Cubic YAgZn2 from first principles

This crystal was built from LaAgZn2 (R-3m) by replacing La by Y.

Our DFT code relaxed the cell in r2SCAN, with our DFT code's soft PAW datasets, plane waves to 500 eV, Gaussian smearing of 0.1 eV. A copy was also relaxed with PBEsol (our DFT code).

Computing times, on virtual CPUs of a shared AMD EPYC server
Method | k-points | One run
r2SCAN (our DFT code) | 10×10×10 | 51 s on 1 CPU
PBEsol (our DFT code) | 10×10×10 | 31 s on 1 CPU
r2SCAN+SOC (our DFT code) | 10×10×10 | 35 s on 1 CPU
HSE06 (our DFT code) | 8×8×8 | 45 s on 4 CPUs
HISS+SOC (our DFT code) | 8×8×8 | 2 min on 12 CPUs
One run is the wall time to compute the 4-atom cell from scratch, at fixed geometry with those k-points, plus any analysis of its bands, orbitals and charges, which differs between methods.

The cell's proportions changed by 36% as it relaxed. The plasma energy is the unscreened one, from the bands' slopes on the Fermi surface, which was sampled on a fine grid of its own, and not on the k-mesh. It is not the plasmon's energy, which is shifted by transitions between bands. Among metals that have been measured, Drude fits to optical data mostly come within 10% of such values for simple and noble metals. They are up to about 40% lower for transition metals and their compounds, and lower still for strongly correlated ones. The product ρλ of resistivity and mean free path follows from the Fermi surface alone, which was sampled on a fine grid of its own, and not on the k-mesh. It assumes one mean free path λ for all electrons, and gives neither ρ nor λ by itself. The smaller it is, the less resistivity a thin film's or wire's surfaces add. As a guide to real films it is rough: among metals that have been measured, fits to resistivity against thickness match it for some, and are larger for most, at times tenfold.

The crystal is cubic (Fm-3m). Its primitive cell in POSCAR format:
YAgZn2
1.0
2.3471 1.3551 3.8326
-2.3471 1.3551 3.8326
0 -2.7102 3.8326
Zn Ag Y
2 1 1
Direct
0.25 0.25 0.25
0.75 0.75 0.75
0.5 0.5 0.5
0 0 0

At 0 K, PBEsol finds an imaginary vibration in a supercell of 256 atoms, which may only come from too few k-points.

Property | Method and value
Formation energy (eV/atom) | r2SCAN gives −0.299, PBEsol gives −0.316
Volume per atom (Å³) | r2SCAN gives 18.28, PBEsol gives 17.74
Drude plasma energy (mean over directions), in eV | r2SCAN gives 4.83, PBEsol gives 4.70
Resistivity times mean free path, ρλ (mean over directions), in 10⁻¹⁶ Ω m² | r2SCAN gives 15.2, PBEsol gives 15.1

It has no band gap in r2SCAN, and the states at the Fermi level are mainly Y d. It has none in HSE06 or HISS+SOC either. BEEF-vdW in the program VASP has no result, as it relaxes the parent to another structure.